Ga4As (P-43m)

Ga4As was built from Fe4N (P-43m) by replacing Fe by Ga, then replacing N by P, then replacing P by As.

How was it computed?
Structure relaxed by rev-vdW-DF2 in the program VASP.

Computing times, on virtual CPUs of a shared server
Method | k-points | One run
rev-vdW-DF2 (VASP) | 8×8×8 | not given
rSCAN (GPAW) | 8×8×8 | 43 s on 2 CPUs
One run is the wall time to compute the 5-atom cell from scratch, at fixed geometry with those k-points, plus any analysis of its bands, orbitals and charges, which differs between methods.

A machine-learned potential finds that this structure, once disturbed, distorts and gains at least 167 meV per atom. The density of states is a broadened average over interpolated bands, and can be 20% or more from the value at the Fermi level itself. rev-vdW-DF2: This metal's shear constants change too much with the k-mesh or smearing to give.

What does the calculation predict?
Property | rev-vdW-DF2
Formation energy (eV/atom) | 0.153
Volume per atom (Å³) | 22.09
Bulk modulus (GPa) | 42
Density of states at E_F (states/eV per atom) | 0.38
Highest phonon at Γ (cm⁻¹) | 239

It has no band gap in rev-vdW-DF2, and the states at the Fermi level are mainly Ga p and Ga s.

What is known of its stability?
At 0 K, rev-vdW-DF2 finds it unstable, with imaginary vibration at the zone centre (down to 53i cm⁻¹). In rev-vdW-DF2 it is unstable against its elements.

Where are the atoms?
The crystal is cubic (P-43m). Its primitive cell in POSCAR format:
Ga4As
1.0
4.7983 0 0
0 4.7983 0
0 0 4.7983
As Ga
1 4
Direct
0 0 0
0.3027 0.3027 0.3027
0.3027 0.6973 0.6973
0.6973 0.6973 0.3027
0.6973 0.3027 0.6973